Relaxed structures: Cr3Mn4

Films of Cr3Mn4 were cut with (001) or (101) faces. Each has the bulk's composition, and bare surfaces. Indices refer to the conventional cell of the ordered crystal (I4/mmm). On the cubic axes of the simpler crystal in which Cr and Mn aren't told apart, (001) is of the type {100} and (101) is of the type {710}. The in-plane lattice was held at the bulk's, and all atoms relaxed.

Cr3Mn4 (I4/mmm), relaxed in r2SCAN+rVV10:
{"group": "I4/mmm", "cell": {"a": 2.78, "c": 19.548}, "sites": [["Cr", "2a", 0, 0, 0], ["Cr", "4e", 0, 0, 0.2874], ["Mn", "4e", 0, 0, 0.1453], ["Mn", "4e", 0, 0, 0.4316]]}

The (001) surface of Cr3Mn4 (I4/mmm), 9.7 Å film, relaxed in r2SCAN:
7
Lattice="2.7861 0 0 0 2.7861 0 0 0 21.3053" pbc="T T F"
Cr 0 0 6.619
Mn 1.393 1.393 7.751
Mn 0 0 9.304
Cr 1.393 1.393 10.653
Mn 0 0 12.001
Mn 1.393 1.393 13.554
Cr 0 0 14.686

The (001) surface of Cr3Mn4 (I4/mmm), 9.7 Å film, relaxed in PBEsol:
7
Lattice="2.7757 0 0 0 2.7757 0 0 0 21.3053" pbc="T T F"
Cr 0 0 6.63
Mn 1.388 1.388 7.766
Mn 0 0 9.305
Cr 1.388 1.388 10.653
Mn 0 0 12.001
Mn 1.388 1.388 13.54
Cr 0 0 14.675

The (001) surface of Cr3Mn4 (I4/mmm), 9.7 Å film, relaxed in r2SCAN+rVV10:
7
Lattice="2.7798 0 0 0 2.7798 0 0 0 21.3053" pbc="T T F"
Cr 0 0 6.623
Mn 1.39 1.39 7.759
Mn 0 0 9.306
Cr 1.39 1.39 10.653
Mn 0 0 11.999
Mn 1.39 1.39 13.546
Cr 0 0 14.682

The (101) surface of Cr3Mn4 (I4/mmm), 8.2 Å film, relaxed in r2SCAN:
21
Lattice="2.7861 0 0 -1.3931 9.8994 0 0 0 20.8677" pbc="T T F"
Mn 1.393 1.007 6.792
Cr 1.393 3.881 7.001
Mn 1.393 6.669 7.459
Cr 1.393 9.431 7.595
Mn 0 2.487 7.993
Cr 0 5.192 8.371
Mn 0 7.949 8.833
Mn 1.393 0.741 9.247
Cr 1.393 3.542 9.69
Mn 1.393 6.325 10.1
Cr 1.393 9.112 10.434
Mn 0 1.999 10.767
Cr 0 4.783 11.178
Mn 0 7.584 11.621
Mn 1.393 0.376 12.035
Cr 1.393 3.132 12.496
Mn 1.393 5.837 12.874
Cr 1.393 8.793 13.273
Mn 0 1.655 13.409
Cr 0 4.444 13.867
Mn 0 7.317 14.076

The (101) surface of Cr3Mn4 (I4/mmm), 8.2 Å film, relaxed in PBEsol:
21
Lattice="2.7757 0 0 -1.3878 9.8412 0 0 0 20.8677" pbc="T T F"
Mn 1.388 1.02 6.84
Cr 1.388 3.887 7.014
Mn 1.388 6.612 7.465
Cr 1.388 9.322 7.576
Mn 0 2.484 8.012
Cr 0 5.173 8.403
Mn 0 7.935 8.826
Mn 1.388 0.741 9.219
Cr 1.388 3.532 9.693
Mn 1.388 6.314 10.099
Cr 1.388 9.058 10.434
Mn 0 1.962 10.768
Cr 0 4.743 11.175
Mn 0 7.535 11.648
Mn 1.388 0.34 12.041
Cr 1.388 3.103 12.465
Mn 1.388 5.791 12.855
Cr 1.388 8.794 13.291
Mn 0 1.663 13.403
Cr 0 4.388 13.854
Mn 0 7.255 14.028

The (101) surface of Cr3Mn4 (I4/mmm), 8.2 Å film, relaxed in r2SCAN+rVV10:
21
Lattice="2.7798 0 0 -1.3899 9.8735 0 0 0 20.8677" pbc="T T F"
Mn 1.39 1.01 6.795
Cr 1.39 3.877 7.003
Mn 1.39 6.658 7.458
Cr 1.39 9.402 7.6
Mn 0 2.477 8.001
Cr 0 5.179 8.377
Mn 0 7.928 8.838
Mn 1.39 0.74 9.249
Cr 1.39 3.535 9.689
Mn 1.39 6.309 10.1
Cr 1.39 9.088 10.434
Mn 0 1.994 10.767
Cr 0 4.767 11.179
Mn 0 7.563 11.619
Mn 1.39 0.375 12.029
Cr 1.39 3.124 12.49
Mn 1.39 5.826 12.867
Cr 1.39 8.774 13.268
Mn 0 1.645 13.41
Cr 0 4.426 13.864
Mn 0 7.293 14.073
